Trigonal RbKBaSrI6 from first principles

RbKBaSrI6 was modelled from K2BaSrI6 (R3) by replacing 50% of the K by Rb in an ordered pattern.

How was it computed?
Structure relaxed by r2SCAN in our DFT code. Relaxed separately: PBEsol (our DFT code) and the machine-learned potential MACE-MPA-0.

Computing times, on virtual CPUs of a shared AMD EPYC server
Method | k-points | One run
r2SCAN (our DFT code) | 4×4×4 | 1.9 min on 1 CPU
PBEsol (our DFT code) | 4×4×4 | 62 s on 1 CPU
SCAN+rVV10 (VASP) | 4×4×4 | not given
r2SCAN+D4 (our DFT code) | 4×4×4 | 65 s on 1 CPU
HSE06 (our DFT code) | 2×2×2 | 46 s on 2 CPUs
DD-RSH-CAM (VASP) | 2×2×2 | not given
MACE-MPA-0 | n/a | under 1 s on 1 CPU
One run is the wall time to compute the 10-atom cell from scratch, at fixed geometry with those k-points, plus any analysis of its bands, orbitals and charges, which differs between methods. One run of DD-RSH-CAM (VASP) leaves out the run for its permittivity.

Spin-orbit coupling is left out of the properties listed below, though the crystal holds I. The formation energy's elemental references include the I2 molecule.

Where are the atoms?
The crystal is trigonal (R3). Its primitive cell in extended XYZ format, in Å:
10
Lattice="4.4383 -2.5624 -7.605 -4.4383 -2.5624 -7.605 0 5.1249 -7.605" pbc="T T T"
Rb 0 0 -0.162
K 0 0 -11.481
Sr 0 0 -6.797
I -1.612 -2.91 -12.757
I 3.326 0.059 -12.757
I -1.714 2.851 -12.757
I 1.525 2.042 -8.909
I -2.531 0.3 -8.909
I 1.006 -2.342 -8.909
Ba 0 0 -18.223

What does the calculation predict?
Band gap (eV): r2SCAN gives 4.70, PBEsol gives 4.03
Formation energy (eV/atom): r2SCAN gives −2.021, PBEsol gives −1.809, MACE-MPA-0 gives −1.796
Volume per atom (Å³): r2SCAN gives 51.89, PBEsol gives 49.58, MACE-MPA-0 gives 53.16
Mean static permittivity: r2SCAN gives 5.8, PBEsol gives 6.3
Bulk modulus (GPa): PBEsol gives 13, MACE-MPA-0 gives 13
Harmonic-mean electron mass (m_e): r2SCAN gives 0.357, PBEsol gives 0.332

In r2SCAN the gap is direct; the valence edge is mainly I p. The hybrid DD-RSH-CAM in the program VASP disagrees on the band gap, giving 6.56 eV.

What is known of its stability?
At 0 K, r2SCAN finds no imaginary vibration at the zone centre.